SrCaAsI (R3m)

The starting structure is a calculated one from the Open Quantum Materials Database.

Structure relaxed by r2SCAN in the program VASP. Relaxed separately: the hybrid HSE06 (VASP).

Computing times, on virtual CPUs of a shared Intel Xeon server
Method | k-points | One run
r2SCAN (VASP) | 8×8×8 | 2.8 min on 1 CPU
LAK (VASP) | 8×8×8 | 4.4 min on 1 CPU
LMBJ (VASP) | 8×8×8 | 13 min on 1 CPU
HSE12s (VASP) | 4×4×4 | 2.4 min on 16 CPUs
HSE06 (VASP) | 4×4×4 | 2.5 min on 12 CPUs
One run is the wall time to compute the 4-atom cell from scratch, at fixed geometry with those k-points, plus any analysis of its bands, orbitals and charges, which differs between methods. Semilocal runs correct the energies, forces and stresses of HSE12s (VASP) and HSE06 (VASP) for a coarse k-mesh, and a single run's time leaves them out.

Spin-orbit coupling is left out of the properties listed below, though the crystal holds I. The formation energy's elemental references include the I2 molecule. For the thermal conductivity, force constants were fitted to randomly displaced supercells, with k-meshes of their own, for the phonons' Boltzmann equation with three-phonon, four-phonon and isotope scattering. The crystal is perfect, ordered and at its 0 K volume, and conduction and scattering by electrons are left out. With r2SCAN or PBEsol, half of about 90 measured crystals came within a fifth and nine in ten within a factor of 2, not counting the softest and most anharmonic, for which no value is given. Heat that tunnels between modes is added, by Wigner's formula. Where no program gave Born charges under r2SCAN, PBEsol's were used, which in eleven tests changed a value by up to 4%. A random alloy can conduct several times less than an ordered one, and tens of times less if its masses differ widely. A learned potential lacks long-range dipole forces, and is typically 10 to 25% from DFT. The HSE06 k-mesh is coarse, which can put its gap about 0.05 eV off.

The crystal is trigonal (R3m). Its primitive cell in extended XYZ format, in Å:
4
Lattice="4.5022 0 0 -2.2511 -3.899 0 0 2.5994 -7.6661" pbc="T T T"
Ca 0 -2.599 -3.005
As 2.251 -1.3 -1.626
Sr 0 0 -0.001
I 0 0 -5.289

At 0 K, r2SCAN finds no imaginary vibration at the zone centre.

Property | Method and value
Band gap (eV) | r2SCAN gives 1.85, HSE06 gives 2.26
Formation energy (eV/atom) | r2SCAN gives −1.731, HSE06 gives −1.609
Volume per atom (Å³) | r2SCAN gives 33.64, HSE06 gives 33.75
Mean lattice thermal conductivity at 300 K (W/(m K)) | r2SCAN gives 1.80

In r2SCAN the gap is indirect; the valence edge is mainly As p; the conduction edge is mainly Ca d and Sr d.